Relaxed structures: TiGeCSi

One point defect at a time was put into TiGeCSi: C vacancy; Si vacancy; Ge interstitial. The perfect cell has 36 atoms. Its lattice was held, and the atoms relaxed.

A neutral C vacancy in TiGeCSi (P3m1), 36-atom cell, relaxed in PBEsol (Quantum ESPRESSO):
{"group": "R3m", "cell": {"a": 10.879, "c": 16.562}, "sites": [["C", "3a", 0, 0, 0.1392], ["C", "3a", 0, 0, 0.8074], ["C", "18c", 0.0004, 0.3303, 0.8071], ["Ge", "9b", 0.106, 0.212, 0.6524], ["Ge", "9b", 0.1102, 0.2204, 0.3219], ["Ge", "9b", 0.1108, 0.2215, 0.9899], ["Si", "3a", 0, 0, 0.2514], ["Si", "3a", 0, 0, 0.5671], ["Si", "3a", 0, 0, 0.9204], ["Si", "18c", 0, 0.3326, 0.9204], ["Ti", "9b", 0.0986, 0.5493, 0.1484], ["Ti", "9b", 0.1099, 0.2197, 0.8145], ["Ti", "9b", 0.1103, 0.5551, 0.8151]]}

A neutral Si vacancy in TiGeCSi (P3m1), 36-atom cell, relaxed in PBEsol (Quantum ESPRESSO):
{"group": "R3m", "cell": {"a": 10.879, "c": 16.562}, "sites": [["C", "3a", 0, 0, 0.1388], ["C", "3a", 0, 0, 0.4709], ["C", "3a", 0, 0, 0.8097], ["C", "18c", 0.0004, 0.3327, 0.4735], ["Ge", "9b", 0.0895, 0.1789, 0.6531], ["Ge", "9b", 0.1082, 0.5541, 0.6556], ["Ge", "9b", 0.111, 0.5555, 0.9863], ["Si", "3a", 0, 0, 0.2511], ["Si", "3a", 0, 0, 0.9223], ["Si", "18c", 0.0021, 0.3253, 0.5865], ["Ti", "9b", 0.1071, 0.2142, 0.4773], ["Ti", "9b", 0.1103, 0.5552, 0.8159], ["Ti", "9b", 0.1108, 0.2217, 0.8156]]}

A neutral Ge interstitial in TiGeCSi (P3m1), 36-atom cell, relaxed in PBEsol (Quantum ESPRESSO):
37
Lattice="0 -6.2809 -5.5206 5.4394 3.1404 -5.5206 5.4394 -3.1404 5.5206" pbc="T T T"
Ge 3.681 -4.035 -7.797
Si 5.353 -0.876 -7.77
Si 7.354 -4.072 -7.727
Ti 5.783 1.292 -6.212
Ti 9.032 -5.3 -6.023
Ti 5.421 -5.188 -5.981
Ti 1.855 -5.087 -6.022
Ti 3.51 -2.008 -6.016
Ti 7.128 -2.014 -6.004
C 7.258 -4.131 -5.878
C 5.314 -0.74 -5.909
C 3.65 -4.069 -5.809
Si 3.979 0.256 -4.925
Ge 5.262 -5.282 -3.38
Ge 1.697 -5.155 -3.382
Ge 8.989 -5.029 -3.428
Ge 3.757 -2.109 -3.387
Ge 7.282 -2.135 -3.39
Ge 5.574 1.104 -3.315
Si 7.075 -4.232 -2.264
Si 2.073 -0.852 -2.298
Si 5.36 -7.356 -2.207
Si 3.509 -4.167 -2.206
Si 9.124 -1.133 -2.247
Si 5.53 -1.007 -2.213
Ti 5.281 -5.275 -0.496
Ti 7.228 -2.161 -0.517
Ti 3.722 -2.06 -0.499
C 7.046 -4.255 -0.408
C 9.231 -1.225 -0.384
C 2.084 -0.838 -0.421
C 5.353 -7.375 -0.345
C 3.493 -4.168 -0.343
C 5.504 -1.012 -0.349
Ge 5.628 -5.073 2.105
Ge 3.595 -2.155 2.145
Ge 7.22 -1.934 2.105
